Tetragonal HgZn4S3Se2 from first principles

This crystal was derived from CdZn4S3Se2 (I-4m2; itself made from ZnS by substitution) by replacing Cd by Hg.

PBEsol: plane-wave DFT (VASP), gave the structure
HSE06: hybrid DFT (VASP), at the PBEsol geometry
PET-MAD-S 1.6: machine-learned potential, relaxed for itself
r2SCAN: meta-GGA DFT (VASP), relaxed for itself

Computing times, on virtual CPUs of a shared Intel Xeon server
Method | k-points | One run
PBEsol (VASP) | 6×6×6 | 2.4 min on 1 CPU
r2SCAN (VASP) | 6×6×6 | 3.3 min on 6 CPUs
MGGAC (VASP) | 6×6×6 | 4.1 min on 4 CPUs
DD-r2SCANH (VASP) | 3×3×3 | 7.7 min on 4 CPUs
HSE06 (VASP) | 3×3×3 | 4.2 min on 6 CPUs
PET-MAD-S 1.6 | n/a | under 1 s on 1 CPU
One run is the wall time to compute the 10-atom cell from scratch, at fixed geometry with those k-points, plus any analysis of its bands, orbitals and charges, which differs between methods. One run of DD-r2SCANH (VASP) leaves out the run for its permittivity.

Spin-orbit coupling is left out of the properties listed below, though the crystal holds Hg. The formation energy's elemental references include the S8 molecule.

The crystal is tetragonal (I-4m2). Its primitive cell in fractional coordinates:
a, b, c = 3.921, 3.921, 14.319 Å; α, β, γ = 97.87°, 82.13°, 90°
S 0.1587 0.3413 0.6827
S 0.75 0.75 0.5
S 0.3413 0.1587 0.3173
Zn 0.6128 0.3872 0.7743
Zn 0.2044 0.7956 0.5912
Zn 0.7956 0.2044 0.4088
Zn 0.3872 0.6128 0.2257
Se 0.9378 0.5622 0.1244
Se 0.5622 0.9378 0.8756
Hg 0 0 0

Hg has 4 Se at 2.63 Å.

Band gap (eV): PBEsol gives 0.77, HSE06 gives 1.91, r2SCAN gives 1.26
Formation energy (eV/atom): PBEsol gives −0.633, PET-MAD-S 1.6 gives −0.813, r2SCAN gives −0.778
Volume per atom (Å³): PBEsol gives 21.59, PET-MAD-S 1.6 gives 22.00, r2SCAN gives 21.95
Bulk modulus (GPa): PBEsol gives 69, PET-MAD-S 1.6 gives 66
Harmonic-mean electron mass (m_e): PBEsol gives 0.097, r2SCAN gives 0.140
Harmonic-mean hole mass (m_e): PBEsol gives 0.26, r2SCAN gives 0.36
Shear modulus (GPa): PBEsol gives 27, PET-MAD-S 1.6 gives 27

In PBEsol the gap is direct.

At 0 K, PBEsol finds no imaginary vibration at the zone centre.